Relaxed structures: Ba2YTaO6

Films of Ba2YTaO6 with (110) faces were cut to different thicknesses. Each has the bulk's composition, and bare surfaces. The in-plane lattice was held at the bulk's, and all atoms relaxed.

The (110) surface of Ba2YTaO6 (Fm-3m), 6.0 Å film, relaxed in PBEsol (Quantum ESPRESSO):
20
Lattice="5.9543 0 0 0 8.4207 0 0 0 18.8011" pbc="T T F"
O 1.45 0 6.855
O 4.505 0 6.855
Ta 2.977 0 7.9
Y 2.977 4.21 7.903
Ba 0 1.857 8.018
O 2.977 2.031 8.042
O 2.977 6.389 8.042
Ba 0 6.564 8.018
O 1.362 4.21 9.177
O 4.593 4.21 9.177
O 1.615 0 9.624
O 4.339 0 9.624
O 0 2.179 10.759
Ba 2.977 2.354 10.784
Ba 2.977 6.067 10.784
O 0 6.242 10.759
Y 0 0 10.898
Ta 0 4.21 10.901
O 1.528 4.21 11.946
O 4.427 4.21 11.946

The (110) surface of Ba2YTaO6 (Fm-3m), 8.9 Å film, relaxed in PBEsol (Quantum ESPRESSO):
30
Lattice="5.9543 0 0 0 8.4207 0 0 0 21.782" pbc="T T F"
O 1.446 0 6.655
O 4.508 0 6.655
Ta 2.977 0 7.712
Ba 0 1.769 7.876
O 2.977 2.056 7.896
O 2.977 6.365 7.896
Ba 0 6.652 7.876
Y 2.977 4.21 8.138
O 1.582 0 9.354
O 4.372 0 9.354
O 1.385 4.21 9.453
O 4.569 4.21 9.453
Y 0 0 10.891
Ba 2.977 1.889 10.891
O 0 2.237 10.891
Ta 0 4.21 10.891
O 0 6.184 10.891
Ba 2.977 6.532 10.891
O 1.385 4.21 12.33
O 4.569 4.21 12.33
O 1.582 0 12.428
O 4.372 0 12.428
Y 2.977 4.21 13.644
Ba 0 1.769 13.906
O 2.977 2.056 13.886
O 2.977 6.365 13.886
Ba 0 6.652 13.906
Ta 2.977 0 14.07
O 1.446 0 15.127
O 4.508 0 15.127

The (110) surface of Ba2YTaO6 (Fm-3m), 11.9 Å film, relaxed in PBEsol (Quantum ESPRESSO):
40
Lattice="5.9543 0 0 0 8.4207 0 0 0 24.7629" pbc="T T F"
O 1.45 0 6.737
O 4.505 0 6.737
Ta 2.977 0 7.792
Ba 0 1.782 7.967
O 2.977 2.042 7.978
Y 2.977 4.21 8.038
O 2.977 6.378 7.978
Ba 0 6.638 7.967
O 1.362 4.21 9.321
O 4.593 4.21 9.321
O 1.591 0 9.465
O 4.363 0 9.465
Ba 2.977 2.005 10.831
O 0 2.226 10.843
Ta 0 4.21 10.842
O 0 6.195 10.843
Ba 2.977 6.416 10.831
Y 0 0 10.977
O 1.433 4.21 12.167
O 4.521 4.21 12.167
O 1.544 0 12.596
O 4.411 0 12.596
Y 2.977 4.21 13.786
Ta 2.977 0 13.921
O 2.977 1.985 13.92
Ba 0 2.205 13.931
Ba 0 6.215 13.931
O 2.977 6.436 13.92
O 1.386 4.21 15.298
O 4.568 4.21 15.298
O 1.615 0 15.442
O 4.339 0 15.442
Y 0 0 16.724
O 0 2.168 16.785
Ba 2.977 2.428 16.796
Ba 2.977 5.993 16.796
O 0 6.253 16.785
Ta 0 4.21 16.971
O 1.527 4.21 18.026
O 4.427 4.21 18.026
